Crystal record: MgGeO2 (Cm)

This crystal was built from SnGeO2 (Cm; itself made from SnO by substitution) by replacing Sn by Zn, then replacing Zn by Mg.

Structure relaxed by rev-vdW-DF2 in the program VASP. Also run on that structure: the hybrid HSE06@PBE (GPAW) and r2SCAN (GPAW).

Computing times, on virtual CPUs of a shared server
Method | k-points | One run
rev-vdW-DF2 (VASP) | 8×8×3 | not given
r2SCAN (GPAW) | 8×8×3 | 5.2 min on 4 CPUs
HSE06@PBE (GPAW) | 5×5×2 | 4.7 min on 2 CPUs
One run is the wall time to compute the 8-atom cell from scratch, at fixed geometry with those k-points, plus any analysis of its bands, orbitals and charges, which differs between methods.

A machine-learned potential finds that this structure, once disturbed, distorts and gains at least 32 meV per atom. The HSE06@PBE k-mesh misses a band edge, which was reached by a step of 0.11 eV along the rev-vdW-DF2 bands.

The crystal is monoclinic (Cm). Its primitive cell in fractional coordinates:
a, b, c = 3.133, 3.133, 9.939 Å; α, β, γ = 93.5°, 93.5°, 87.82°
O 0.5304 0.5304 0.9734
O 0.4866 0.4866 0.565
O 0.0992 0.0992 0.1644
O 0.9904 0.9904 0.7596
Ge 0.8879 0.8879 0.5207
Ge 0.5185 0.5185 0.2041
Mg 0.0124 0.0124 0.967
Mg 0.4745 0.4745 0.7627

Mg has 6 O at 1.97 to 2.33 Å.

Property | Method and value
Band gap (eV) | rev-vdW-DF2 gives 1.43, HSE06@PBE gives 2.15, r2SCAN gives 1.65
Formation energy (eV/atom) | rev-vdW-DF2 gives −1.965
Volume per atom (Å³) | rev-vdW-DF2 gives 12.14
Harmonic-mean electron mass (m_e) | rev-vdW-DF2 gives 0.844
Harmonic-mean hole mass (m_e) | rev-vdW-DF2 gives 1.81

In rev-vdW-DF2 the gap is indirect; the valence edge is mainly O p and Ge s; the conduction edge is mainly Ge p and O p.